Y6AsS4 (Cmcm)

This crystal was built from Sc6AsS4 (Cmcm) by replacing Sc by Y.

Structure relaxed by PBEsol in a DFT program. Also run on that structure: the hybrid HSE06. Relaxed separately: the machine-learned potential SevenNet-l3i5 and r2SCAN.

Computing times, on virtual CPUs of a shared AMD EPYC server
Method | k-points | One run
PBEsol | 9×9×2 | 83 s on 2 CPUs
r2SCAN | 9×9×2 | 66 s on 2 CPUs
HSE06 | 9×9×2 | 70 s on 16 CPUs
SevenNet-l3i5 | n/a | under 1 s on 1 CPU
One run is the wall time to compute the 22-atom cell from scratch, at fixed geometry with those k-points, plus any analysis of its bands, orbitals and charges, which differs between methods.

The formation energy's elemental references include the S8 molecule. HSE06 tends to make a metal's bands too wide and its moments too large, so a GGA is often nearer to measurement. The density of states is a broadened average over interpolated bands, and can be 20% or more from the value at the Fermi level itself.

Method | Formation energy (eV/atom) | Volume per atom (Å³) | Density of states within 0.4 eV of E_F (states/eV per atom) | Highest phonon at Γ (cm⁻¹)
PBEsol | −1.856 | 21.73 | 0.57 | 332
HSE06 | n/a | n/a | 0.45 | n/a
SevenNet-l3i5 | −1.742 | 22.81 | n/a | 311
r2SCAN | −1.990 | 22.54 | 0.55 | 324

It has no band gap in PBEsol, and the states at the Fermi level are mainly Y d. It has none in HSE06 either.

At 0 K, PBEsol finds a vibration that is very soft or unstable.

{"space_group": "Cmcm (No. 63)", "abc_angstrom": [3.863, 12.635, 19.583], "angles": [90, 90, 90], "sites": [["S", "8f", 0, 0.0858, 0.6251], ["S", "8f", 0, 0.6407, 0.0391], ["Y", "4a", 0, 0, 0], ["Y", "4c", 0, 0.166, 0.75], ["Y", "8f", 0, 0.2747, 0.0892], ["Y", "8f", 0, 0.5519, 0.1637], ["As", "4c", 0, 0.1696, 0.25]]}